Computed properties of BaSrMgGa2As4 (Cm)

This crystal was modelled from Sr2MgGa2As4 (C2/m) by replacing 50% of the Sr by Ba in an ordered pattern.

How was it computed?
We optimised the atoms and lattice with plane-wave r2SCAN in VASP, keeping the symmetry. For comparison we relaxed it with PBEsol (GPAW) and the machine-learned potential SevenNet-0.

Computing times, on virtual CPUs of a shared Intel Xeon server
Method | k-points | One run
r2SCAN (VASP) | 7×5×7 | not given
r2SCAN (GPAW) | 7×5×7 | 8.8 min on 8 CPUs
PBEsol (GPAW) | 7×5×7 | 3.1 min on 8 CPUs
OFR2 (VASP) | 7×5×7 | not given
SevenNet-0 | n/a | under 1 s on 1 CPU
One run is the wall time to compute the 9-atom cell from scratch, at fixed geometry with those k-points, plus any analysis of its bands, orbitals and charges, which differs between methods.

The density of states is a broadened average over interpolated bands, and can be 20% or more from the value at the Fermi level itself.

Where are the atoms?
data_BaSrMgGa2As4
_symmetry_space_group_name_H-M 'Cm'
_symmetry_Int_Tables_number 8
_cell_length_a 15.844
_cell_length_b 4.039
_cell_length_c 7.433
_cell_angle_alpha 90
_cell_angle_beta 108.84
_cell_angle_gamma 90
loop_
_atom_site_label
_atom_site_fract_x
_atom_site_fract_y
_atom_site_fract_z
Mg1 0.0081 0 0.005
Ga1 0.6669 0 0.9868
Ga2 0.3343 0 0.0127
As1 0.7817 0 0.8051
As2 0.2109 0 0.1984
As3 0.52 0 0.7576
As4 0.4833 0 0.2367
Ba1 0.8753 0 0.454
Sr1 0.1197 0 0.5439

What does the calculation predict?
Property | Method and value
Band gap (eV) | r2SCAN gives 0.04, PBEsol gives 0.00
Formation energy (eV/atom) | r2SCAN gives −0.864, PBEsol gives −0.709, SevenNet-0 gives −0.757
Volume per atom (Å³) | r2SCAN gives 25.01, PBEsol gives 24.29, SevenNet-0 gives 25.51
Bulk modulus (GPa) | SevenNet-0 gives 41
Density of states within 0.4 eV of E_F (states/eV per atom) | PBEsol gives 0.18

What is known of its stability?
At 0 K, SevenNet-0 finds no imaginary vibration in a supercell of 18 atoms. Its r2SCAN energy of mixing from Sr2MgGa2As4 and Ba2MgGa2As4 in the C2/m structure is +4 meV/atom.